Crystal record: CuZnSe2 (R3m)

The starting structure is that of ZnSe (F-43m), with half of the Zn replaced by Cu in one ordered arrangement.

GPAW relaxed the cell in PBEsol, with GPAW's PBE PAW data sets, plane waves to 550 eV, Gaussian smearing of 0.1 eV. A copy was also relaxed with the machine-learned potential PET-OMAD-S.

Computing times, on virtual CPUs of a shared server
Method | k-points | One run
PBEsol (GPAW) | 10×10×10 | 2.9 min on 2 CPUs
PET-OMAD-S | n/a | under 1 s on 1 CPU
One run is the wall time to compute the 4-atom cell from scratch, at fixed geometry with those k-points, plus any analysis of its bands, orbitals and charges, which differs between methods.

The density of states is a broadened average over interpolated bands, and can be 20% or more from the value at the Fermi level itself. The Fermi velocity is from interpolated bands, which at times puts it 10 to 20% too low.

The crystal is trigonal (R3m). Its primitive cell in fractional coordinates:
a, b, c = 3.892, 3.892, 6.796 Å; α, β, γ = 106.64°, 106.64°, 60°
Cu 0.4986 0.4986 0.4957
Zn 0.0014 0.0014 0.0042
Se 0.6226 0.6226 0.8677
Se 0.1275 0.1275 0.3824

Property | Method and value
Formation energy (eV/atom) | PBEsol gives −0.360, PET-OMAD-S gives −0.350
Volume per atom (Å³) | PBEsol gives 21.04, PET-OMAD-S gives 20.96
Bulk modulus (GPa) | PET-OMAD-S gives 69
Density of states at E_F (states/eV per atom) | PBEsol gives 0.48
Mean Fermi velocity (10⁵ m/s) | PBEsol gives 4.6

It has no band gap in PBEsol, and the states at the Fermi level are mainly Cu d and Se p.

At 0 K, PET-OMAD-S finds no imaginary vibration in a supercell of 32 atoms.